Computed properties of Hg2Sn2AsSb3 (Cm)

This crystal was modelled from Cd2Sn2AsSb3 (C2) by replacing Cd by Hg, then rearranging the Hg and Sn atoms into a pattern of space group Cm.

PBEsol: plane-wave DFT (VASP), gave the structure
HSE06: hybrid DFT (VASP), at the PBEsol geometry
SevenNet-l3i5: machine-learned potential, relaxed for itself

Computing times, on virtual CPUs of a shared Intel Xeon server
Method | k-points | One run
PBEsol (VASP) | 4×4×3 | 2.7 min on 4 CPUs
r2SCAN (VASP) | 4×4×3 | 2.5 min on 12 CPUs
MS-PBEl (VASP) | 4×4×3 | 4.1 min on 4 CPUs
HSE06 (VASP) | 4×4×4 | 31 min on 16 CPUs
SevenNet-l3i5 | n/a | under 1 s on 1 CPU
One run is the wall time to compute the 16-atom cell from scratch, at fixed geometry with those k-points, plus any analysis of its bands, orbitals and charges, which differs between methods. HSE06 (VASP) takes its exact exchange from every second k-point along each axis.

HSE06 tends to make a metal's bands too wide and its moments too large, so a GGA is often nearer to measurement. The density of states is a broadened average over interpolated bands, and can be 20% or more from the value at the Fermi level itself.

Monoclinic, Cm (No. 8), with a = 12.877 Å, b = 9.014 Å, c = 9.085 Å, β = 90.2°
As 2a (0.6357, 0, 0.857), 2a (0.1284, 0, 0.363)
Hg 2a (0.5065, 0, 0.619), 4b (0.2411, 0.238, 0.387), 2a (0.9994, 0, 0.585)
Sn 2a (0.0183, 0, 0.119), 4b (0.2620, 0.259, 0.875), 2a (0.5194, 0, 0.102)
Sb 2a (0.6316, 0, 0.368), 2a (0.1306, 0, 0.848), 4b (0.3824, 0.249, 0.139), 4b (0.3805, 0.248, 0.617)

At 0 K, SevenNet-l3i5 finds no imaginary vibration in a supercell of 64 atoms. In PBEsol another ordering, of space group P1, lies 23 meV/atom lower.

Method | Formation energy (eV/atom) | Volume per atom (Å³) | Bulk modulus (GPa) | Density of states within 0.4 eV of E_F (states/eV per atom)
PBEsol | 0.068 | 32.95 | n/a | 0.18
HSE06 | n/a | n/a | n/a | 0.09
SevenNet-l3i5 | 0.022 | 34.71 | 34 | n/a

It has no band gap in PBEsol. It has none in HSE06 either.